Orthorhombic Ge4SSe3 from first principles

The starting structure is that of GeSe (Fm-3m), with 1/4 of the Se replaced by S in one ordered arrangement.

How was it computed?
The DFT code relaxed the cell in PBEsol, with the DFT code's soft PAW datasets, plane waves to 420 eV, Gaussian smearing of 0.1 eV. A copy was also relaxed with the machine-learned potential PET-OMAD-S.

Computing times, on virtual CPUs of a shared Intel Xeon (Granite Rapids) server
Method | k-points | One run
PBEsol | 10×7×5 | 1.9 min on 1 CPU
r2SCAN | 10×7×5 | 2.4 min on 1 CPU
PET-OMAD-S | n/a | under 1 s on 1 CPU
One run is the wall time to compute the 8-atom cell from scratch, at fixed geometry with those k-points, plus any analysis of its bands, orbitals and charges, which differs between methods.

A machine-learned potential finds that this structure, once disturbed, distorts and gains at least 25 meV per atom. The formation energy's elemental references include the S8 molecule.

Where are the atoms?
The crystal is orthorhombic (Pmmm). Its primitive cell in extended XYZ format, in Å:
8
Lattice="3.8936 0 0 0 5.5134 0 0 0 7.7879" pbc="T T T"
S 0 2.757 0
Ge 0 0 0
Ge 1.947 2.757 5.91
Ge 0 0 3.894
Ge 1.947 2.757 1.878
Se 1.947 0 5.847
Se 0 2.757 3.894
Se 1.947 0 1.941

What is known of its stability?
At 0 K, PET-OMAD-S finds it unstable, with imaginary vibration at the zone centre (down to 112i cm⁻¹).

What does the calculation predict?
Method | Formation energy (eV/atom) | Volume per atom (Å³) | Bulk modulus (GPa)
PBEsol | −0.245 | 20.90 | n/a
PET-OMAD-S | −0.245 | 20.89 | 63

It has no band gap in PBEsol.